Monoclinic Ca4Zn2Cd2As3P from first principles

Ca4Zn2Cd2As3P was derived from CaZnP (C2/m) by making a 2 + 2 superlattice of Zn and Cd (100) planes (on the ordered crystal's own axes), then replacing 75% of the P by As in an ordered pattern.

We optimised the atoms and lattice with plane-wave HSE06 in VASP, keeping the symmetry. For comparison we relaxed it with r2SCAN (VASP).

Computing times, on virtual CPUs of a shared Intel Xeon server
Method | k-points | One run
HSE06 (VASP) | 3×2×2 | not given
r2SCAN (VASP) | 6×4×3 | not given
TASK (GPAW, second run) | 6×4×3 | 10 min on 2 CPUs
r2SCAN0 (VASP) | 3×2×2 | not given
One run is the wall time to compute the 12-atom cell from scratch, at fixed geometry with those k-points, plus any analysis of its bands, orbitals and charges, which differs between methods. Semilocal runs correct the energies, forces and stresses of HSE06 (VASP) for a coarse k-mesh, and a single run's time leaves them out.

The formation energy's elemental references include orthorhombic P. The HSE06 k-mesh is coarse, which can put its gap about 0.1 eV off.

data_Ca4Zn2Cd2As3P
_symmetry_space_group_name_H-M 'Pm'
_symmetry_Int_Tables_number 6
_cell_length_a 6.902
_cell_length_b 4.233
_cell_length_c 10.131
_cell_angle_alpha 90
_cell_angle_beta 101.02
_cell_angle_gamma 90
loop_
_atom_site_label
_atom_site_fract_x
_atom_site_fract_y
_atom_site_fract_z
As1 0.743 0 0.17
As2 0.7269 0.5 0.6833
As3 0.2749 0.5 0.3176
P1 0.2532 0 0.8282
Ca1 0.2958 0 0.1141
Ca2 0.2982 0.5 0.6266
Ca3 0.7026 0.5 0.3774
Ca4 0.6921 0 0.8805
Cd1 0.0727 0 0.3819
Zn1 0.0669 0.5 0.8851
Zn2 0.9399 0.5 0.1128
Cd2 0.9337 0 0.6225

Band gap (eV): HSE06 gives 1.13, r2SCAN gives 0.89
Formation energy (eV/atom): HSE06 gives −0.799, r2SCAN gives −0.855
Volume per atom (Å³): HSE06 gives 24.21, r2SCAN gives 23.99

In HSE06 the gap is indirect; the valence edge is mainly As p and Ca d. r2SCAN0 typically makes a semiconductor's gap 0.7 eV too wide. The hybrid r2SCAN0 in the program VASP disagrees on the band gap, giving 1.89 eV. TASK in the program GPAW disagrees on the band gap, giving 1.55 eV.

At 0 K, the machine-learned potential MACE-MPA-0 finds no imaginary vibration in a supercell of 48 atoms. Its HSE06 energy of mixing from Ca2ZnCdP2 and Ca2ZnCdAs2 in the P2/m structure is +4 meV/atom.